Hexagonal BaAg2Ge3 from first principles

This crystal was derived from BaAg2Sn3 (P6/mmm) by replacing Sn by Ge.

The geometry is from r2SCAN (our DFT code, 500 eV cutoff) under symmetry constraints. Single-point runs followed with RPA@r2SCAN (VASP). Values from the hybrid HSE06 (our DFT code) and PBEsol (our DFT code) follow a separate relaxation.

Computing times, on virtual CPUs of a shared AMD EPYC server
Method | k-points | One run
r2SCAN (our DFT code) | 7×7×9 | 43 s on 1 CPU
r2SCAN (VASP) | 7×7×9 | not given
PBEsol (our DFT code) | 7×7×9 | 28 s on 1 CPU
v2-sregTM (VASP) | 7×7×9 | not given
r2SCAN+SOC (our DFT code) | 7×7×9 | 73 s on 1 CPU
HSE06 (our DFT code) | 6×6×7 | 72 s on 4 CPUs
RPA@r2SCAN (VASP) | n/a | not given
One run is the wall time to compute the 6-atom cell from scratch, at fixed geometry with those k-points, plus any analysis of its bands, orbitals and charges, which differs between methods. The RPA's time for a cell covers about twenty starts of its program, on the primitive cell and several k-meshes, which count as one run.

The RPA's numerical error is about 5 meV per atom in a crystal with a clear gap and 15 in one without, or at times three times that, so it doesn't resolve smaller differences. HSE06 tends to make a metal's bands too wide and its moments too large, so a GGA is often nearer to measurement. The density of states is a broadened average over interpolated bands, and can be 20% or more from the value at the Fermi level itself. A review of the runs doubts the density of states from HSE06 (our DFT code), as the k-mesh, or the interpolation on it, may be too coarse.

data_BaAg2Ge3
_symmetry_space_group_name_H-M 'P6/mmm'
_symmetry_Int_Tables_number 191
_cell_length_a 5.96
_cell_length_b 5.96
_cell_length_c 4.358
_cell_angle_alpha 90
_cell_angle_beta 90
_cell_angle_gamma 120
loop_
_atom_site_label
_atom_site_fract_x
_atom_site_fract_y
_atom_site_fract_z
Ag1 0.3333 0.6667 0
Ge1 0 0.5 0.5
Ba1 0 0 0

Property | r2SCAN | HSE06 | PBEsol | RPA@r2SCAN
Formation energy (eV/atom) | −0.142 | −0.158 | −0.218 | −0.098
Volume per atom (Å³) | 22.35 | 22.32 | 21.59 | n/a
Bulk modulus (GPa) | n/a | n/a | 67 | n/a
Density of states at E_F (states/eV per atom) | 0.42 | 0.28 | 0.44 | n/a
Highest phonon at Γ (cm⁻¹) | n/a | 180 | 192 | n/a

It has no band gap in r2SCAN. It has none in HSE06 either. The machine-learned potential SevenNet-l3i5 disagrees on the highest TO phonon at Γ, giving 131 cm⁻¹.

At 0 K, PBEsol finds it unstable, with imaginary vibration at the zone centre (down to 35i cm⁻¹), though HSE06 finds no imaginary vibration at the zone centre.